Relaxed structures: Pd2AgCu3

In Pd2AgCu3, every Ag atom was replaced by Cd, In or Au. Each began in the structure of Pd2AgCu3, and the atoms and the lattice relaxed within its symmetry.

Pd2AgCu3 (P4/mmm), relaxed in LDA (VASP):
{"group": "P4/mmm", "cell": {"a": 2.97, "c": 8.774}, "sites": [["Ag", "1b", 0, 0, 0.5], ["Cu", "1c", 0.5, 0.5, 0], ["Cu", "2h", 0.5, 0.5, 0.3258], ["Pd", "2g", 0, 0, 0.1644]]}

Pd2AgCu3 (P4/mmm), relaxed in r2SCAN+SOC (our DFT code):
{"group": "P4/mmm", "cell": {"a": 3.019, "c": 8.931}, "sites": [["Ag", "1b", 0, 0, 0.5], ["Cu", "1c", 0.5, 0.5, 0], ["Cu", "2h", 0.5, 0.5, 0.3239], ["Pd", "2g", 0, 0, 0.164]]}

Pd2AgCu3 (P4/mmm), relaxed in HISS (our DFT code):
{"group": "P4/mmm", "cell": {"a": 3.051, "c": 8.973}, "sites": [["Ag", "1b", 0, 0, 0.5], ["Cu", "1c", 0.5, 0.5, 0], ["Cu", "2h", 0.5, 0.5, 0.3218], ["Pd", "2g", 0, 0, 0.1636]]}

Pd2CdCu3 (P4/mmm), unstable to distortion according to a learned potential, relaxed in PBEsol (our DFT code):
{"group": "P4/mmm", "cell": {"a": 3.101, "c": 8.552}, "sites": [["Cd", "1b", 0, 0, 0.5], ["Cu", "1c", 0.5, 0.5, 0], ["Cu", "2h", 0.5, 0.5, 0.3183], ["Pd", "2g", 0, 0, 0.1621]]}

Pd2CdCu3 (P4/mmm), unstable to distortion according to a learned potential, relaxed in BEEF-vdW (VASP):
{"group": "P4/mmm", "cell": {"a": 3.2, "c": 8.786}, "sites": [["Cd", "1b", 0, 0, 0.5], ["Cu", "1c", 0.5, 0.5, 0], ["Cu", "2h", 0.5, 0.5, 0.3154], ["Pd", "2g", 0, 0, 0.1619]]}

Pd2CdCu3 (P4/mmm), unstable to distortion according to a learned potential, relaxed in r2SCAN+SOC (our DFT code):
{"group": "P4/mmm", "cell": {"a": 3.12, "c": 8.615}, "sites": [["Cd", "1b", 0, 0, 0.5], ["Cu", "1c", 0.5, 0.5, 0], ["Cu", "2h", 0.5, 0.5, 0.3173], ["Pd", "2g", 0, 0, 0.1622]]}

Pd2CdCu3 (P4/mmm), unstable to distortion according to a learned potential, relaxed in HSE06 (our DFT code):
{"group": "P4/mmm", "cell": {"a": 3.157, "c": 8.635}, "sites": [["Cd", "1b", 0, 0, 0.5], ["Cu", "1c", 0.5, 0.5, 0], ["Cu", "2h", 0.5, 0.5, 0.3157], ["Pd", "2g", 0, 0, 0.1626]]}

Pd2CdCu3 (P4/mmm), unstable to distortion according to a learned potential, relaxed in HISS (our DFT code):
{"group": "P4/mmm", "cell": {"a": 3.158, "c": 8.613}, "sites": [["Cd", "1b", 0, 0, 0.5], ["Cu", "1c", 0.5, 0.5, 0], ["Cu", "2h", 0.5, 0.5, 0.3165], ["Pd", "2g", 0, 0, 0.1632]]}

Pd2InCu3 (P4/mmm), unstable to distortion according to a learned potential, relaxed in PBEsol (our DFT code):
{"group": "P4/mmm", "cell": {"a": 3.178, "c": 8.304}, "sites": [["Cu", "1c", 0.5, 0.5, 0], ["Cu", "2h", 0.5, 0.5, 0.3171], ["In", "1b", 0, 0, 0.5], ["Pd", "2g", 0, 0, 0.1628]]}

Pd2InCu3 (P4/mmm), unstable to distortion according to a learned potential, relaxed in BEEF-vdW (VASP):
{"group": "P4/mmm", "cell": {"a": 3.273, "c": 8.511}, "sites": [["Cu", "1c", 0.5, 0.5, 0], ["Cu", "2h", 0.5, 0.5, 0.3161], ["In", "1b", 0, 0, 0.5], ["Pd", "2g", 0, 0, 0.1635]]}

Pd2InCu3 (P4/mmm), unstable to distortion according to a learned potential, relaxed in r2SCAN+SOC (our DFT code):
{"group": "P4/mmm", "cell": {"a": 3.197, "c": 8.351}, "sites": [["Cu", "1c", 0.5, 0.5, 0], ["Cu", "2h", 0.5, 0.5, 0.3168], ["In", "1b", 0, 0, 0.5], ["Pd", "2g", 0, 0, 0.163]]}

Pd2InCu3 (P4/mmm), unstable to distortion according to a learned potential, relaxed in HSE06 (our DFT code):
{"group": "P4/mmm", "cell": {"a": 3.229, "c": 8.373}, "sites": [["Cu", "1c", 0.5, 0.5, 0], ["Cu", "2h", 0.5, 0.5, 0.316], ["In", "1b", 0, 0, 0.5], ["Pd", "2g", 0, 0, 0.164]]}

Pd2InCu3 (P4/mmm), unstable to distortion according to a learned potential, relaxed in HISS (our DFT code):
{"group": "P4/mmm", "cell": {"a": 3.227, "c": 8.351}, "sites": [["Cu", "1c", 0.5, 0.5, 0], ["Cu", "2h", 0.5, 0.5, 0.3173], ["In", "1b", 0, 0, 0.5], ["Pd", "2g", 0, 0, 0.1649]]}

Pd2AuCu3 (P4/mmm), relaxed in LDA (VASP):
{"group": "P4/mmm", "cell": {"a": 2.992, "c": 8.704}, "sites": [["Au", "1b", 0, 0, 0.5], ["Cu", "1c", 0.5, 0.5, 0], ["Cu", "2h", 0.5, 0.5, 0.3256], ["Pd", "2g", 0, 0, 0.1636]]}

Pd2AuCu3 (P4/mmm), relaxed in BEEF-vdW (VASP):
{"group": "P4/mmm", "cell": {"a": 3.113, "c": 8.985}, "sites": [["Au", "1b", 0, 0, 0.5], ["Cu", "1c", 0.5, 0.5, 0], ["Cu", "2h", 0.5, 0.5, 0.325], ["Pd", "2g", 0, 0, 0.1637]]}

Pd2AuCu3 (P4/mmm), relaxed in r2SCAN+SOC (our DFT code):
{"group": "P4/mmm", "cell": {"a": 3.042, "c": 8.804}, "sites": [["Au", "1b", 0, 0, 0.5], ["Cu", "1c", 0.5, 0.5, 0], ["Cu", "2h", 0.5, 0.5, 0.3263], ["Pd", "2g", 0, 0, 0.1641]]}

Pd2AuCu3 (P4/mmm), relaxed in HISS (our DFT code):
{"group": "P4/mmm", "cell": {"a": 3.055, "c": 8.905}, "sites": [["Au", "1b", 0, 0, 0.5], ["Cu", "1c", 0.5, 0.5, 0], ["Cu", "2h", 0.5, 0.5, 0.3253], ["Pd", "2g", 0, 0, 0.1639]]}

Pd2InCu3 (P4/mmm), held on the lattice of Pd2AgCu3, relaxed in r2SCAN (our DFT code):
{"group": "P4/mmm", "cell": {"a": 3.021, "c": 8.927}, "sites": [["Cu", "1c", 0.5, 0.5, 0], ["Cu", "2h", 0.5, 0.5, 0.3181], ["In", "1b", 0, 0, 0.5], ["Pd", "2g", 0, 0, 0.1601]]}

Pd2InCu3 (P4/mmm), held on the lattice of Pd2AgCu3, relaxed in PBEsol (our DFT code):
{"group": "P4/mmm", "cell": {"a": 3.0, "c": 8.863}, "sites": [["Cu", "1c", 0.5, 0.5, 0], ["Cu", "2h", 0.5, 0.5, 0.3186], ["In", "1b", 0, 0, 0.5], ["Pd", "2g", 0, 0, 0.16]]}

Pd2InCu3 (P4/mmm), held on the lattice of Pd2AgCu3, relaxed in BEEF-vdW (VASP):
{"group": "P4/mmm", "cell": {"a": 3.09, "c": 9.12}, "sites": [["Cu", "1c", 0.5, 0.5, 0], ["Cu", "2h", 0.5, 0.5, 0.3171], ["In", "1b", 0, 0, 0.5], ["Pd", "2g", 0, 0, 0.1601]]}

Pd2InCu3 (P4/mmm), held on the lattice of Pd2AgCu3, relaxed in r2SCAN+SOC (our DFT code):
{"group": "P4/mmm", "cell": {"a": 3.019, "c": 8.93}, "sites": [["Cu", "1c", 0.5, 0.5, 0], ["Cu", "2h", 0.5, 0.5, 0.3182], ["In", "1b", 0, 0, 0.5], ["Pd", "2g", 0, 0, 0.1601]]}

Pd2InCu3 (P4/mmm), held on the lattice of Pd2AgCu3, relaxed in HSE06 (our DFT code):
{"group": "P4/mmm", "cell": {"a": 3.051, "c": 8.975}, "sites": [["Cu", "1c", 0.5, 0.5, 0], ["Cu", "2h", 0.5, 0.5, 0.3177], ["In", "1b", 0, 0, 0.5], ["Pd", "2g", 0, 0, 0.1604]]}

Pd2InCu3 (P4/mmm), held on the lattice of Pd2AgCu3, relaxed in HISS (our DFT code):
{"group": "P4/mmm", "cell": {"a": 3.051, "c": 8.973}, "sites": [["Cu", "1c", 0.5, 0.5, 0], ["Cu", "2h", 0.5, 0.5, 0.3189], ["In", "1b", 0, 0, 0.5], ["Pd", "2g", 0, 0, 0.1612]]}
